Relaxed structures: CaNi4O8

Biaxial strain was applied to CaNi4O8 in the (0001) plane. Positive strain is tensile. The atoms and the rest of the lattice relaxed, so that the only stress is the imposed one.

CaNi4O8 (R-3m), +0.5% biaxial strain in the (0001) plane, spin-polarized, relaxed in r2SCAN:
{"group": "R-3m", "cell": {"a": 5.686, "c": 16.636}, "sites": [["Ca", "3a", 0, 0, 0], ["Ni", "3b", 0, 0, 0.5], ["Ni", "9d", 0, 0.5, 0.5], ["O", "6c", 0, 0, 0.2235], ["O", "18h", 0.0199, 0.51, 0.7744]]}

CaNi4O8 (R-3m), +0.5% biaxial strain in the (0001) plane, spin-polarized, relaxed in PBEsol:
{"group": "R-3m", "cell": {"a": 5.681, "c": 16.423}, "sites": [["Ca", "3a", 0, 0, 0], ["Ni", "3b", 0, 0, 0.5], ["Ni", "9d", 0, 0.5, 0.5], ["O", "6c", 0, 0, 0.224], ["O", "18h", 0.0148, 0.5074, 0.7743]]}

CaNi4O8 (R-3m), +1% biaxial strain in the (0001) plane, spin-polarized, relaxed in r2SCAN:
{"group": "R-3m", "cell": {"a": 5.714, "c": 16.581}, "sites": [["Ca", "3a", 0, 0, 0], ["Ni", "3b", 0, 0, 0.5], ["Ni", "9d", 0, 0.5, 0.5], ["O", "6c", 0, 0, 0.2234], ["O", "18h", 0.0202, 0.5101, 0.7745]]}

CaNi4O8 (R-3m), +1% biaxial strain in the (0001) plane, spin-polarized, relaxed in PBEsol:
{"group": "R-3m", "cell": {"a": 5.709, "c": 16.365}, "sites": [["Ca", "3a", 0, 0, 0], ["Ni", "3b", 0, 0, 0.5], ["Ni", "9d", 0, 0.5, 0.5], ["O", "6c", 0, 0, 0.2238], ["O", "18h", 0.0152, 0.5076, 0.7745]]}

CaNi4O8 (R-3m), +1.5% biaxial strain in the (0001) plane, spin-polarized, relaxed in r2SCAN:
{"group": "R-3m", "cell": {"a": 5.742, "c": 16.525}, "sites": [["Ca", "3a", 0, 0, 0], ["Ni", "3b", 0, 0, 0.5], ["Ni", "9d", 0, 0.5, 0.5], ["O", "6c", 0, 0, 0.2234], ["O", "18h", 0.0205, 0.5102, 0.7747]]}

CaNi4O8 (R-3m), +1.5% biaxial strain in the (0001) plane, spin-polarized, relaxed in PBEsol:
{"group": "R-3m", "cell": {"a": 5.738, "c": 16.307}, "sites": [["Ca", "3a", 0, 0, 0], ["Ni", "3b", 0, 0, 0.5], ["Ni", "9d", 0, 0.5, 0.5], ["O", "6c", 0, 0, 0.2237], ["O", "18h", 0.0156, 0.5078, 0.7746]]}

CaNi4O8 (R-3m), +1.5% biaxial strain in the (0001) plane, other dimensions held, spin-polarized, relaxed in r2SCAN:
{"group": "R-3m", "cell": {"a": 5.742, "c": 16.692}, "sites": [["Ca", "3a", 0, 0, 0], ["Ni", "3b", 0, 0, 0.5], ["Ni", "9d", 0, 0.5, 0.5], ["O", "6c", 0, 0, 0.2228], ["O", "18h", 0.0209, 0.5104, 0.775]]}

CaNi4O8 (R-3m), +1.5% biaxial strain in the (0001) plane, other dimensions held, spin-polarized, relaxed in PBEsol:
{"group": "R-3m", "cell": {"a": 5.738, "c": 16.484}, "sites": [["Ca", "3a", 0, 0, 0], ["Ni", "3b", 0, 0, 0.5], ["Ni", "9d", 0, 0.5, 0.5], ["O", "6c", 0, 0, 0.2231], ["O", "18h", 0.0162, 0.5081, 0.775]]}
